Crystal record: Cd5Se4Te (I4/mmm)

Cd5Se4Te was built from Pb5Se4Te (I4/mmm) by replacing Pb by Cd.

Our DFT code relaxed the cell in r2SCAN, with our DFT code's soft PAW datasets, plane waves to 500 eV, Gaussian smearing of 0.1 eV. A copy was also relaxed with PBEsol (our DFT code) and the machine-learned potential PET-MAD-S 1.6.

Computing times, on virtual CPUs of a shared AMD EPYC server
Method | k-points | One run
r2SCAN (our DFT code) | 7×7×7 | 82 s on 1 CPU
r2SCAN (VASP) | 7×7×7 | not given
PBEsol (our DFT code) | 7×7×7 | 54 s on 1 CPU
r2SCAN+SOC (our DFT code) | 7×7×7 | 55 s on 4 CPUs
HSE06 (our DFT code) | 7×7×7 | 50 s on 16 CPUs
PET-MAD-S 1.6 | n/a | under 1 s on 1 CPU
One run is the wall time to compute the 10-atom cell from scratch, at fixed geometry with those k-points, plus any analysis of its bands, orbitals and charges, which differs between methods.

A machine-learned potential finds that this structure, once disturbed, distorts and gains at least 34 meV per atom. The density of states is a broadened average over interpolated bands, and can be 20% or more from the value at the Fermi level itself.

The crystal is tetragonal (I4/mmm). Its primitive cell in fractional coordinates:
a, b, c = 4.081, 4.081, 14.733 Å; α, β, γ = 97.96°, 82.04°, 90°
Se 0.1028 0.8972 0.7944
Se 0.8972 0.1028 0.2056
Se 0.2983 0.7017 0.4035
Se 0.7017 0.2983 0.5965
Te 0.5 0.5 0
Cd 0 0 0
Cd 0.2002 0.7998 0.5996
Cd 0.7998 0.2002 0.4004
Cd 0.394 0.606 0.2119
Cd 0.606 0.394 0.7881

Property | Method and value
Formation energy (eV/atom) | r2SCAN gives −0.589, PBEsol gives −0.419, PET-MAD-S 1.6 gives −0.594
Volume per atom (Å³) | r2SCAN gives 24.06, PBEsol gives 23.27, PET-MAD-S 1.6 gives 24.08
Bulk modulus (GPa) | PBEsol gives 67, PET-MAD-S 1.6 gives 59
Density of states at E_F (states/eV per atom) | r2SCAN gives 0.13, PBEsol gives 0.27
Shear modulus (GPa) | PBEsol gives 29, PET-MAD-S 1.6 gives 29

It has no band gap in r2SCAN, and the states at the Fermi level are mainly Se p and Te p. It has none in HSE06 either.

At 0 K, PBEsol finds no imaginary vibration at the zone centre.